Computed properties of HfMnIrGe (F-43m)

HfMnIrGe was modelled from TiMnIrGe (F-43m) by replacing Ti by Hf.

Structure relaxed by r2SCAN in our DFT code. Also run on that structure: RPA@r2SCAN (VASP). Relaxed separately: the hybrid HSE06 (our DFT code) and PBEsol (our DFT code).

Computing times, on virtual CPUs of a shared AMD EPYC server
Method | k-points | One run
r2SCAN (our DFT code) | 9×9×9 | 34 s on 1 CPU
r2SCAN (VASP) | 9×9×9 | not given
PBEsol (our DFT code) | 9×9×9 | 22 s on 1 CPU
MS2 (GPAW) | 9×9×9 | not given
HSE06 (our DFT code) | 9×9×9 | 52 s on 4 CPUs
HISS (our DFT code) | 4×4×4 | 41 s on 1 CPU
RPA@r2SCAN (VASP) | n/a | not given
One run is the wall time to compute the 4-atom cell from scratch, at fixed geometry with those k-points, plus any analysis of its bands, orbitals and charges, which differs between methods. Semilocal runs correct the energies, forces and stresses of HISS (our DFT code) for a coarse k-mesh, and a single run's time leaves them out. The RPA's time for a cell covers about twenty starts of its program, on the primitive cell and several k-meshes, which count as one run.

The properties listed below are for a state with no moment on Mn. Spin-orbit coupling is left out of the properties listed below, though the crystal holds Ir. The formation energy's elemental references include antiferromagnetic fcc Mn. The RPA's numerical error is about 5 meV per atom in a crystal with a clear gap and 15 in one without, or at times three times that, so it doesn't resolve smaller differences. Its formation energies count from magnetic elements whose own energies can be 0.1 to 0.2 eV per atom off.

{"space_group": "F-43m (No. 216)", "abc_angstrom": [6.161, 6.161, 6.161], "angles": [90, 90, 90], "sites": [["Hf", "4a", 0, 0, 0], ["Mn", "4c", 0.25, 0.25, 0.25], ["Ge", "4b", 0, 0, 0.5], ["Ir", "4d", 0.25, 0.25, 0.75]]}

Property | r2SCAN | HSE06 | PBEsol | RPA@r2SCAN
Band gap (eV) | 0.49 | 1.10 | 0.15 | n/a
Formation energy (eV/atom) | −0.397 | −0.283 | −0.450 | −0.473
Volume per atom (Å³) | 14.62 | 14.63 | 14.40 | n/a
Bulk modulus (GPa) | 221 | 221 | 225 | n/a
Harmonic-mean electron mass (m_e) | 0.379 | n/a | n/a | n/a
Harmonic-mean hole mass (m_e) | 0.28 | n/a | n/a | n/a

In r2SCAN the gap is direct. The hybrid HISS in our DFT code disagrees on the harmonic-mean electron mass, giving 0.556 m_e.

At 0 K, PBEsol finds no imaginary vibration at the zone centre.